Relaxed structures: Mo4S3Te5

One point defect at a time was put into Mo4S3Te5: Te vacancy (site 2 of 5); Te vacancy (site 3 of 5); Te interstitial. The perfect cell has 24 atoms. Its lattice was held, and the atoms relaxed.

Mo4S3Te5 (Cm), relaxed in rVV10:
{"group": "Cm", "cell": {"a": 28.254, "b": 3.45, "c": 5.956, "beta": 100.34}, "sites": [["Mo", "2a", 0.1283, 0, 0.428], ["Mo", "2a", 0.1292, 0.5, 0.9475], ["Mo", "2a", 0.3737, 0, 0.0454], ["Mo", "2a", 0.3743, 0.5, 0.5836], ["S", "2a", 0.1815, 0.5, 0.3179], ["S", "2a", 0.3188, 0, 0.6811], ["S", "2a", 0.4298, 0, 0.7776], ["Te", "2a", 0.0586, 0.5, 0.2105], ["Te", "2a", 0.0623, 0, 0.7149], ["Te", "2a", 0.1963, 0, 0.8253], ["Te", "2a", 0.3075, 0.5, 0.1791], ["Te", "2a", 0.4398, 0.5, 0.2892]]}

A neutral Te vacancy (site 2 of 5) in Mo4S3Te5 (Cm), 24-atom cell, relaxed in r2SCAN+rVV10:
23
Lattice="-1.2867 -3.397 5.7273 1.2867 -3.397 -5.7273 12.9934 1.6985 5.5368" pbc="T T T"
Te 2.532 -3.395 -3.402
Mo 3.839 -3.395 -1.008
S 2.165 -5.095 -0.496
S 2.164 -1.698 -0.498
S 9.154 -3.402 -0.355
S 5.139 -1.698 0.169
Mo 10.355 -1.699 0.908
Mo 3.253 -5.095 1.653
Mo 3.247 -1.699 1.65
Te 1.243 -3.398 2.327
Te 8.133 -5.096 2.396
Te 4.778 -3.391 3.128
Te 4.777 -0.005 3.127
Te 11.725 -1.699 3.214
Mo 9.686 -3.321 3.799
Mo 9.687 -0.077 3.799
Mo 2.553 -3.398 4.72
S 7.867 -3.393 5.372
S 3.847 -1.698 5.89
Te 11.118 -3.422 6.072
Te 11.118 0.024 6.072
Mo 9.069 -1.699 6.578
Te 10.355 -1.699 8.962

A neutral Te vacancy (site 2 of 5) in Mo4S3Te5 (Cm), 24-atom cell, relaxed in rVV10:
23
Lattice="-1.3169 -3.4505 5.8085 1.3169 -3.4505 -5.8085 12.9927 1.7252 5.5468" pbc="T T T"
Te 2.531 -3.448 -3.455
Mo 3.853 -3.448 -1.019
S 2.155 -5.175 -0.507
S 2.155 -1.725 -0.509
S 9.151 -3.453 -0.432
S 5.17 -1.725 0.172
Mo 10.362 -1.726 0.847
Mo 3.255 -5.174 1.672
Mo 3.25 -1.725 1.669
Te 8.105 -5.177 2.354
Te 1.212 -3.451 2.356
Te 4.802 -3.444 3.177
Te 11.753 -1.726 3.195
Te 4.802 -0.005 3.177
Mo 9.676 -3.372 3.785
Mo 9.676 -0.08 3.785
Mo 2.537 -3.451 4.791
S 7.834 -3.449 5.377
S 3.845 -1.724 5.974
Te 11.135 -3.474 6.093
Te 11.135 0.022 6.093
Mo 9.046 -1.726 6.593
Te 10.349 -1.726 9.017

A neutral Te vacancy (site 3 of 5) in Mo4S3Te5 (Cm), 24-atom cell, relaxed in r2SCAN+rVV10:
23
Lattice="-1.2867 -3.397 5.7273 1.2867 -3.397 -5.7273 12.9934 1.6985 5.5368" pbc="T T T"
Mo 3.744 -3.397 -1.033
S 2.094 -5.116 -0.492
S 2.094 -1.678 -0.492
S 5.043 -5.047 0.181
S 5.043 -1.748 0.181
Mo 10.429 -1.698 0.852
Mo 3.178 -5.17 1.648
Mo 3.178 -1.625 1.648
Te 1.208 -3.397 2.332
Te 8.19 -5.096 2.391
Te 8.183 -1.697 2.392
Te 4.687 -3.397 3.078
Te 11.768 -1.698 3.204
Te 4.697 0 3.15
Mo 9.754 -3.394 3.815
Mo 9.755 -0.003 3.817
Mo 2.484 -3.397 4.733
S 7.928 -3.394 5.364
S 7.929 -0.003 5.366
Te 11.214 -3.404 6.096
Te 11.215 0.007 6.097
Mo 9.154 -1.699 6.581
Te 10.472 -1.698 8.939

A neutral Te vacancy (site 3 of 5) in Mo4S3Te5 (Cm), 24-atom cell, relaxed in rVV10:
23
Lattice="-1.3169 -3.4505 5.8085 1.3169 -3.4505 -5.8085 12.9927 1.7252 5.5468" pbc="T T T"
Mo 3.755 -3.45 -1.046
S 2.079 -5.194 -0.507
S 2.079 -1.707 -0.507
S 5.071 -5.127 0.18
S 5.071 -1.774 0.18
Mo 10.438 -1.725 0.796
Mo 3.18 -5.259 1.661
Mo 3.181 -1.642 1.662
Te 8.16 -5.177 2.354
Te 1.186 -3.45 2.357
Te 8.152 -1.724 2.354
Te 4.703 -3.451 3.126
Te 11.799 -1.725 3.189
Te 4.724 0 3.201
Mo 9.747 -3.447 3.805
Mo 9.748 -0.004 3.806
Mo 2.465 -3.45 4.808
S 7.899 -3.447 5.374
S 7.9 -0.004 5.375
Te 11.234 -3.459 6.122
Te 11.235 0.008 6.123
Mo 9.135 -1.726 6.607
Te 10.47 -1.725 9.006

A neutral Te interstitial in Mo4S3Te5 (Cm), 24-atom cell, relaxed in r2SCAN+rVV10:
25
Lattice="-1.2867 -3.397 5.7273 1.2867 -3.397 -5.7273 12.9934 1.6985 5.5368" pbc="T T T"
Te 2.72 -3.562 -3.517
Te 0.369 -2.69 -1.356
Mo 4.065 -3.57 -1.103
S 2.374 -5.245 -0.597
S 2.534 -1.826 -0.523
S 8.708 -3.431 -0.352
S 5.353 -1.844 0.085
Mo 9.947 -1.702 0.752
Mo 3.416 -5.231 1.554
Mo 3.473 -1.85 1.612
Te 1.4 -3.529 2.244
Te 7.776 -5.123 2.358
Te 7.8 -1.725 2.413
Te 4.936 -0.117 3.04
Te 4.934 -3.552 3.056
Te 11.015 -1.755 3.131
Mo 9.24 -3.493 3.885
Mo 9.26 0.051 3.874
Mo 2.765 -3.51 4.633
S 7.413 -3.381 5.38
S 4.049 -1.842 5.817
Te 10.798 -3.418 6.115
Te 10.772 0.014 6.118
Mo 8.722 -1.708 6.573
Te 10.03 -1.704 8.952

A neutral Te interstitial in Mo4S3Te5 (Cm), 24-atom cell, relaxed in rVV10:
25
Lattice="-1.3169 -3.4505 5.8085 1.3169 -3.4505 -5.8085 12.9927 1.7252 5.5468" pbc="T T T"
Te 2.704 -3.601 -3.585
Te 0.368 -2.771 -1.369
Mo 4.067 -3.607 -1.124
S 2.349 -5.309 -0.623
S 2.53 -1.823 -0.534
S 8.719 -3.504 -0.413
S 5.37 -1.852 0.08
Mo 9.973 -1.742 0.676
Mo 3.396 -5.297 1.557
Mo 3.462 -1.863 1.628
Te 7.775 -5.218 2.319
Te 1.349 -3.567 2.263
Te 7.803 -1.766 2.389
Te 4.934 -3.596 3.094
Te 11.004 -1.809 3.105
Te 4.935 -0.101 3.079
Mo 9.242 -3.587 3.901
Mo 9.266 0.055 3.886
Mo 2.738 -3.54 4.691
S 7.391 -3.443 5.401
S 4.031 -1.849 5.889
Te 10.848 -3.49 6.15
Te 10.82 0.002 6.153
Mo 8.733 -1.749 6.603
Te 10.059 -1.749 9.028
